Relaxed structures: GeO2

The amount of Ag in GeO2 was varied, by putting it in place of one Ge atom in cells of 24 and 12 atoms. In each cell the atoms and the lattice relaxed.

Ag substituting for Ge in GeO2 (Pbcn), 12.5% Ag, spin-polarized, relaxed in r2SCAN (VASP):
24
Lattice="-4.317 0 -4.7896 4.396 0 -4.8607 4.3565 -5.4156 -0.0355" pbc="T T T"
Ge 2.238 -3.585 -8.413
Ge 0.069 -0.841 -8.444
O 5.462 -4.766 -7.657
O 1.243 -2.084 -7.632
O 3.242 -3.314 -6.857
O -0.904 -0.507 -6.944
Ge 4.419 -4.579 -6.092
Ge 2.228 -1.84 -6.049
O 5.497 -3.392 -5.164
O 1.213 -3.314 -5.241
O 1.029 -0.633 -5.227
O -3.354 -0.507 -5.083
O 3.38 -4.823 -4.501
O 7.706 -4.766 -4.512
O 3.212 -2.084 -4.466
O -1.099 -2.123 -4.344
Ge 2.217 -3.585 -3.686
Ge 0.03 -0.809 -3.619
O 1.158 -2.123 -2.894
O 5.392 -4.823 -2.808
O 3.276 -3.392 -2.145
O -0.97 -0.633 -2.011
Ge 4.353 -4.579 -1.217
Ag 2.188 -1.883 -1.224

Ag substituting for Ge in GeO2 (Pbcn), 12.5% Ag, spin-polarized, relaxed in PBEsol (GPAW):
24
Lattice="-4.3298 0 -4.8184 4.4019 0 -4.8835 4.3658 -5.428 -0.0326" pbc="T T T"
Ge 2.24 -3.589 -8.457
Ge 0.063 -0.842 -8.489
O 5.47 -4.792 -7.691
O 1.237 -2.097 -7.67
O -0.935 -0.502 -6.982
O 3.249 -3.312 -6.892
Ge 4.424 -4.591 -6.118
Ge 2.228 -1.846 -6.08
O 1.207 -3.312 -5.267
O 1.03 -0.626 -5.253
O 5.5 -3.379 -5.186
O -3.341 -0.502 -5.113
O 3.382 -4.84 -4.524
O 7.717 -4.792 -4.534
O 3.219 -2.097 -4.49
O -1.096 -2.142 -4.379
Ge 2.216 -3.589 -3.703
Ge 0.027 -0.818 -3.638
O 1.15 -2.142 -2.898
O 5.404 -4.84 -2.818
O 3.286 -3.379 -2.155
O -0.976 -0.626 -2.023
Ge 4.362 -4.591 -1.223
Ag 2.192 -1.891 -1.229

Ag substituting for Ge in GeO2 (Pbcn), 25% Ag, spin-polarized, relaxed in r2SCAN (VASP):
12
Lattice="-4.4011 0 0.0727 0.0809 0 -4.8851 0 -5.4829 0" pbc="T T T"
O -0.979 -4.845 -4.516
O -1.083 -2.14 -4.379
Ge 0.061 -0.801 -3.664
Ge -2.14 -3.648 -3.627
O -3.196 -2.14 -2.876
O -3.301 -4.845 -2.739
O -1.082 -3.424 -2.097
O -0.904 -0.539 -2.128
Ge 0.02 -4.655 -1.221
Ag -2.18 -1.897 -1.185
O -3.279 -3.424 -0.273
O -3.457 -0.539 -0.242

Ag substituting for Ge in GeO2 (Pbcn), 25% Ag, spin-polarized, relaxed in PBEsol (GPAW):
12
Lattice="-4.4049 0 0.0676 0.0749 0 -4.9059 0 -5.4903 0" pbc="T T T"
O -0.983 -4.862 -4.536
O -1.084 -2.154 -4.411
Ge 0.056 -0.806 -3.679
Ge -2.146 -3.649 -3.646
O -3.209 -2.154 -2.88
O -3.309 -4.862 -2.755
O -1.084 -3.414 -2.105
O -0.936 -0.53 -2.136
Ge 0.019 -4.662 -1.226
Ag -2.184 -1.904 -1.193
O -3.284 -3.414 -0.281
O -3.431 -0.53 -0.249
